Relaxed structures: BaCaCd4Sb4

The amount of Ga in BaCaCd4Sb4 was varied, by putting it in place of one Cd atom (7-fold site) in cells of 20 and 10 atoms. In each cell the atoms and the lattice relaxed.

Ga substituting for Cd (7-fold site) in BaCaCd4Sb4 (P2/m), 12.5% Ga, relaxed in PBE:
20
Lattice="-4.8335 0.0308 -7.8113 -4.8335 -0.0308 7.8113 4.8335 8.3122 0.0001" pbc="T T T"
Cd -4.879 2.776 -5.078
Cd -2.417 6.942 -4.824
Ga -2.417 1.41 -2.958
Cd 0.003 5.588 -2.755
Sb -4.788 2.678 -2.093
Sb -0.046 2.678 -2.093
Sb 2.417 7.125 -1.893
Sb -2.417 7.056 -1.834
Ba -7.25 4.138 -0.014
Ba -2.417 4.163 -0.012
Ca -4.791 8.3 0.056
Ca -0.042 8.3 0.056
Sb -2.417 1.258 1.818
Sb -7.25 1.295 2.002
Sb -4.845 5.595 2.033
Sb 0.012 5.595 2.033
Cd -4.788 2.745 2.733
Cd -2.417 6.856 2.945
Cd -2.417 1.377 4.822
Cd -0.003 5.558 5.057

Ga substituting for Cd (7-fold site) in BaCaCd4Sb4 (P2/m), 25% Ga, relaxed in PBE:
10
Lattice="-4.9542 0 0 0 0.0668 -7.7002 0 -8.1793 0.0392" pbc="T T T"
Ca 0 0.05 -7.596
Sb -2.477 -6.873 -5.716
Sb 0 -2.629 -5.716
Cd 0 -5.455 -5.01
Cd -2.477 -1.425 -4.782
Ga -2.477 -6.69 -2.87
Cd 0 -2.624 -2.686
Sb 0 -5.588 -2.069
Sb -2.477 -1.121 -1.831
Ba -2.477 -4.118 -0.048
